Relaxed structures: Ca4ZnSn2

In Ca4ZnSn2, one Sn atom in 8 was replaced by Si or As. All runs used one cell of 28 atoms, in which the atoms and the lattice relaxed.

Ca4ZnSn2 (R-3m), relaxed in HSE06:
{"group": "R-3m", "cell": {"a": 5.363, "c": 26.198}, "sites": [["Ca", "6c", 0, 0, 0.1245], ["Ca", "6c", 0, 0, 0.3748], ["Sn", "6c", 0, 0, 0.2493], ["Zn", "3a", 0, 0, 0]]}

Ca4ZnSn2 (R-3m), relaxed in HSEsol:
{"group": "R-3m", "cell": {"a": 5.303, "c": 25.902}, "sites": [["Ca", "6c", 0, 0, 0.1244], ["Ca", "6c", 0, 0, 0.3748], ["Sn", "6c", 0, 0, 0.2495], ["Zn", "3a", 0, 0, 0]]}

Si substituting for Sn in Ca4ZnSn2 (R-3m), 1 in 8, relaxed in r2SCAN:
{"group": "R3m", "cell": {"a": 10.609, "c": 25.93}, "sites": [["Ca", "3a", 0, 0, 0.1229], ["Ca", "3a", 0, 0, 0.3761], ["Ca", "3a", 0, 0, 0.6264], ["Ca", "3a", 0, 0, 0.8695], ["Ca", "9b", 0.0043, 0.5021, 0.6247], ["Ca", "9b", 0.0115, 0.5058, 0.3776], ["Ca", "9b", 0.1687, 0.3373, 0.2073], ["Ca", "9b", 0.1708, 0.3416, 0.4585], ["Si", "3a", 0, 0, 0.7475], ["Sn", "3a", 0, 0, 0.249], ["Sn", "9b", 0.1669, 0.3338, 0.5846], ["Sn", "9b", 0.1671, 0.3342, 0.0823], ["Zn", "3a", 0, 0, 0.4991], ["Zn", "9b", 0.1705, 0.341, 0.8348]]}

Si substituting for Sn in Ca4ZnSn2 (R-3m), 1 in 8, relaxed in PBEsol:
{"group": "R3m", "cell": {"a": 10.494, "c": 25.605}, "sites": [["Ca", "3a", 0, 0, 0.1224], ["Ca", "3a", 0, 0, 0.3757], ["Ca", "3a", 0, 0, 0.6266], ["Ca", "3a", 0, 0, 0.8697], ["Ca", "9b", 0.0042, 0.5021, 0.6249], ["Ca", "9b", 0.0118, 0.5059, 0.3773], ["Ca", "9b", 0.1685, 0.337, 0.2079], ["Ca", "9b", 0.1709, 0.3418, 0.4581], ["Si", "3a", 0, 0, 0.7481], ["Sn", "3a", 0, 0, 0.2484], ["Sn", "9b", 0.167, 0.334, 0.584], ["Sn", "9b", 0.1671, 0.3343, 0.0829], ["Zn", "3a", 0, 0, 0.4991], ["Zn", "9b", 0.1706, 0.3412, 0.8348]]}

As substituting for Sn in Ca4ZnSn2 (R-3m), 1 in 8, spin-polarized, relaxed in r2SCAN:
{"group": "R3m", "cell": {"a": 10.575, "c": 25.903}, "sites": [["As", "3a", 0, 0, 0.7452], ["Ca", "3a", 0, 0, 0.121], ["Ca", "3a", 0, 0, 0.3746], ["Ca", "3a", 0, 0, 0.625], ["Ca", "3a", 0, 0, 0.8697], ["Ca", "9b", 0.0038, 0.5019, 0.6252], ["Ca", "9b", 0.0103, 0.5051, 0.3777], ["Ca", "9b", 0.1699, 0.3398, 0.2078], ["Ca", "9b", 0.1707, 0.3414, 0.4591], ["Sn", "3a", 0, 0, 0.2463], ["Sn", "9b", 0.1674, 0.3349, 0.5852], ["Sn", "9b", 0.1679, 0.3358, 0.0824], ["Zn", "3a", 0, 0, 0.4975], ["Zn", "9b", 0.1741, 0.3483, 0.8362]]}

As substituting for Sn in Ca4ZnSn2 (R-3m), 1 in 8, spin-polarized, relaxed in PBEsol:
{"group": "R3m", "cell": {"a": 10.464, "c": 25.577}, "sites": [["As", "3a", 0, 0, 0.7461], ["Ca", "3a", 0, 0, 0.1205], ["Ca", "3a", 0, 0, 0.3743], ["Ca", "3a", 0, 0, 0.6252], ["Ca", "3a", 0, 0, 0.8697], ["Ca", "9b", 0.0039, 0.502, 0.6255], ["Ca", "9b", 0.0102, 0.5051, 0.3774], ["Ca", "9b", 0.1697, 0.3395, 0.2083], ["Ca", "9b", 0.1708, 0.3416, 0.4587], ["Sn", "3a", 0, 0, 0.2458], ["Sn", "9b", 0.1676, 0.3352, 0.5845], ["Sn", "9b", 0.168, 0.336, 0.0832], ["Zn", "3a", 0, 0, 0.4976], ["Zn", "9b", 0.1743, 0.3486, 0.836]]}
